Relaxed structures: Zr6RuGa2

In Zr6RuGa2, every Ga atom was replaced by Si, Cd or In. Each began in the structure of Zr6RuGa2, and the atoms and the lattice relaxed within its symmetry.

Zr6RuGa2 (P-62m), relaxed in PBEsol (our DFT code):
{"group": "P-62m", "cell": {"a": 7.822, "c": 3.334}, "sites": [["Ga", "2d", "1/3", "2/3", 0.5], ["Ru", "1a", 0, 0, 0], ["Zr", "3f", 0, 0.4033, 0], ["Zr", "3g", 0, 0.7397, 0.5]]}

Zr6RuGa2 (P-62m), relaxed in LDA (VASP):
{"group": "P-62m", "cell": {"a": 7.755, "c": 3.31}, "sites": [["Ga", "2d", "1/3", "2/3", 0.5], ["Ru", "1a", 0, 0, 0], ["Zr", "3f", 0, 0.4041, 0], ["Zr", "3g", 0, 0.739, 0.5]]}

Zr6RuGa2 (P-62m), relaxed in OFR2 (VASP):
{"group": "P-62m", "cell": {"a": 7.843, "c": 3.353}, "sites": [["Ga", "2d", "1/3", "2/3", 0.5], ["Ru", "1a", 0, 0, 0], ["Zr", "3f", 0, 0.4039, 0], ["Zr", "3g", 0, 0.7404, 0.5]]}

Zr6RuGa2 (P-62m), relaxed in HSEsol (our DFT code):
{"group": "P-62m", "cell": {"a": 7.847, "c": 3.326}, "sites": [["Ga", "2d", "1/3", "2/3", 0.5], ["Ru", "1a", 0, 0, 0], ["Zr", "3f", 0, 0.4029, 0], ["Zr", "3g", 0, 0.742, 0.5]]}

Zr6RuGa2 (P-62m), relaxed in HSE06 (our DFT code):
{"group": "P-62m", "cell": {"a": 7.914, "c": 3.356}, "sites": [["Ga", "2d", "1/3", "2/3", 0.5], ["Ru", "1a", 0, 0, 0], ["Zr", "3f", 0, 0.4026, 0], ["Zr", "3g", 0, 0.7426, 0.5]]}

Zr6RuSi2 (P-62m), relaxed in PBEsol (our DFT code):
{"group": "P-62m", "cell": {"a": 7.517, "c": 3.513}, "sites": [["Ru", "1a", 0, 0, 0], ["Si", "2d", "1/3", "2/3", 0.5], ["Zr", "3f", 0, 0.4136, 0], ["Zr", "3g", 0, 0.7404, 0.5]]}

Zr6RuSi2 (P-62m), relaxed in LDA (VASP):
{"group": "P-62m", "cell": {"a": 7.458, "c": 3.501}, "sites": [["Ru", "1a", 0, 0, 0], ["Si", "2d", "1/3", "2/3", 0.5], ["Zr", "3f", 0, 0.4143, 0], ["Zr", "3g", 0, 0.7402, 0.5]]}

Zr6RuSi2 (P-62m), relaxed in OFR2 (VASP):
{"group": "P-62m", "cell": {"a": 7.535, "c": 3.544}, "sites": [["Ru", "1a", 0, 0, 0], ["Si", "2d", "1/3", "2/3", 0.5], ["Zr", "3f", 0, 0.4135, 0], ["Zr", "3g", 0, 0.7411, 0.5]]}

Zr6RuSi2 (P-62m), relaxed in HSE06 (our DFT code):
{"group": "P-62m", "cell": {"a": 7.624, "c": 3.491}, "sites": [["Ru", "1a", 0, 0, 0], ["Si", "2d", "1/3", "2/3", 0.5], ["Zr", "3f", 0, 0.412, 0], ["Zr", "3g", 0, 0.7422, 0.5]]}

Zr6RuCd2 (P-62m), relaxed in PBEsol (our DFT code):
{"group": "P-62m", "cell": {"a": 8.165, "c": 3.25}, "sites": [["Cd", "2d", "1/3", "2/3", 0.5], ["Ru", "1a", 0, 0, 0], ["Zr", "3f", 0, 0.3845, 0], ["Zr", "3g", 0, 0.7455, 0.5]]}

Zr6RuCd2 (P-62m), relaxed in LDA (VASP):
{"group": "P-62m", "cell": {"a": 8.104, "c": 3.214}, "sites": [["Cd", "2d", "1/3", "2/3", 0.5], ["Ru", "1a", 0, 0, 0], ["Zr", "3f", 0, 0.385, 0], ["Zr", "3g", 0, 0.7444, 0.5]]}

Zr6RuCd2 (P-62m), relaxed in OFR2 (VASP):
{"group": "P-62m", "cell": {"a": 8.186, "c": 3.281}, "sites": [["Cd", "2d", "1/3", "2/3", 0.5], ["Ru", "1a", 0, 0, 0], ["Zr", "3f", 0, 0.3859, 0], ["Zr", "3g", 0, 0.7464, 0.5]]}

Zr6RuCd2 (P-62m), relaxed in HSE06 (our DFT code):
{"group": "P-62m", "cell": {"a": 8.267, "c": 3.301}, "sites": [["Cd", "2d", "1/3", "2/3", 0.5], ["Ru", "1a", 0, 0, 0], ["Zr", "3f", 0, 0.3836, 0], ["Zr", "3g", 0, 0.7504, 0.5]]}

Zr6RuIn2 (P-62m), relaxed in PBEsol (our DFT code):
{"group": "P-62m", "cell": {"a": 8.103, "c": 3.353}, "sites": [["In", "2d", "1/3", "2/3", 0.5], ["Ru", "1a", 0, 0, 0], ["Zr", "3f", 0, 0.3894, 0], ["Zr", "3g", 0, 0.7473, 0.5]]}

Zr6RuIn2 (P-62m), relaxed in LDA (VASP):
{"group": "P-62m", "cell": {"a": 8.035, "c": 3.329}, "sites": [["In", "2d", "1/3", "2/3", 0.5], ["Ru", "1a", 0, 0, 0], ["Zr", "3f", 0, 0.3903, 0], ["Zr", "3g", 0, 0.7467, 0.5]]}

Zr6RuIn2 (P-62m), relaxed in OFR2 (VASP):
{"group": "P-62m", "cell": {"a": 8.132, "c": 3.371}, "sites": [["In", "2d", "1/3", "2/3", 0.5], ["Ru", "1a", 0, 0, 0], ["Zr", "3f", 0, 0.3907, 0], ["Zr", "3g", 0, 0.7479, 0.5]]}

Zr6RuIn2 (P-62m), relaxed in HSEsol (our DFT code):
{"group": "P-62m", "cell": {"a": 8.124, "c": 3.355}, "sites": [["In", "2d", "1/3", "2/3", 0.5], ["Ru", "1a", 0, 0, 0], ["Zr", "3f", 0, 0.3902, 0], ["Zr", "3g", 0, 0.7501, 0.5]]}

Zr6RuIn2 (P-62m), relaxed in HSE06 (our DFT code):
{"group": "P-62m", "cell": {"a": 8.202, "c": 3.381}, "sites": [["In", "2d", "1/3", "2/3", 0.5], ["Ru", "1a", 0, 0, 0], ["Zr", "3f", 0, 0.3894, 0], ["Zr", "3g", 0, 0.751, 0.5]]}

Zr6RuSi2 (P-62m), held on the lattice of Zr6RuGa2, relaxed in r2SCAN (our DFT code):
{"group": "P-62m", "cell": {"a": 7.896, "c": 3.381}, "sites": [["Ru", "1a", 0, 0, 0], ["Si", "2d", "1/3", "2/3", 0.5], ["Zr", "3f", 0, 0.4106, 0], ["Zr", "3g", 0, 0.7407, 0.5]]}

Zr6RuSi2 (P-62m), held on the lattice of Zr6RuGa2, relaxed in PBEsol (our DFT code):
{"group": "P-62m", "cell": {"a": 7.822, "c": 3.334}, "sites": [["Ru", "1a", 0, 0, 0], ["Si", "2d", "1/3", "2/3", 0.5], ["Zr", "3f", 0, 0.41, 0], ["Zr", "3g", 0, 0.7389, 0.5]]}

Zr6RuSi2 (P-62m), held on the lattice of Zr6RuGa2, relaxed in LDA (VASP):
{"group": "P-62m", "cell": {"a": 7.755, "c": 3.31}, "sites": [["Ru", "1a", 0, 0, 0], ["Si", "2d", "1/3", "2/3", 0.5], ["Zr", "3f", 0, 0.4104, 0], ["Zr", "3g", 0, 0.7384, 0.5]]}

Zr6RuSi2 (P-62m), held on the lattice of Zr6RuGa2, relaxed in OFR2 (VASP):
{"group": "P-62m", "cell": {"a": 7.843, "c": 3.353}, "sites": [["Ru", "1a", 0, 0, 0], ["Si", "2d", "1/3", "2/3", 0.5], ["Zr", "3f", 0, 0.4102, 0], ["Zr", "3g", 0, 0.7396, 0.5]]}

Zr6RuSi2 (P-62m), held on the lattice of Zr6RuGa2, relaxed in HSE06 (our DFT code):
{"group": "P-62m", "cell": {"a": 7.914, "c": 3.356}, "sites": [["Ru", "1a", 0, 0, 0], ["Si", "2d", "1/3", "2/3", 0.5], ["Zr", "3f", 0, 0.4097, 0], ["Zr", "3g", 0, 0.7414, 0.5]]}
